Crystal record: MgCdZn2Te4 (P3m1)

MgCdZn2Te4 was built from CdZnTe2 (P3m1; itself made from CdTe by substitution) by making a 1 + 1 superlattice of Cd and Mg (0001) planes.

How was it computed?
GPAW relaxed the cell in PBEsol, with GPAW's PBE PAW data sets, plane waves to 550 eV, Gaussian smearing of 0.02 eV. That geometry also served for the hybrid HSEsol (VASP) and PBE+U (VASP; U = 7.5 eV on Zn d).

Computing times, on virtual CPUs of a shared server
Method | k-points | One run
PBEsol (GPAW) | 7×7×2 | 2.9 min on 2 CPUs
PBE+U (VASP) | 7×7×2 | not given
MS2 (VASP) | 7×7×2 | not given
HSEsol (VASP) | 4×4×1 | not given
One run is the wall time to compute the 8-atom cell from scratch, at fixed geometry with those k-points, plus any analysis of its bands, orbitals and charges, which differs between methods.

Spin-orbit coupling is left out of the properties listed below, though the crystal holds Te.

What does the calculation predict?
Property | PBEsol | HSEsol | PBE+U
Band gap (eV) | 0.91 | 1.75 | 1.15
Formation energy (eV/atom) | −0.477 | n/a | n/a
Volume per atom (Å³) | 30.63 | n/a | n/a
Harmonic-mean electron mass (m_e) | 0.095 | n/a | 0.116
Harmonic-mean hole mass (m_e) | 0.26 | n/a | 0.31

In PBEsol the gap is direct in this ordered cell; the valence edge is mainly Te p; the conduction edge is mainly Zn s and Te s.

What is known of its stability?
At 0 K, the machine-learned potential PET-OMAD-S finds no imaginary vibration in a supercell of 32 atoms.

Where are the atoms?
The crystal is trigonal, P3m1 (No. 156), with a = 4.403 Å, c = 14.596 Å. Its sites are Zn 1c (2/3, 1/3, 0.4991), 1c (2/3, 1/3, 0.0001); Mg 1b (1/3, 2/3, 0.2513); Cd 1b (1/3, 2/3, 0.7530); Te 1c (2/3, 1/3, 0.1804), 1c (2/3, 1/3, 0.6791), 1b (1/3, 2/3, 0.4428), 1b (1/3, 2/3, 0.9442).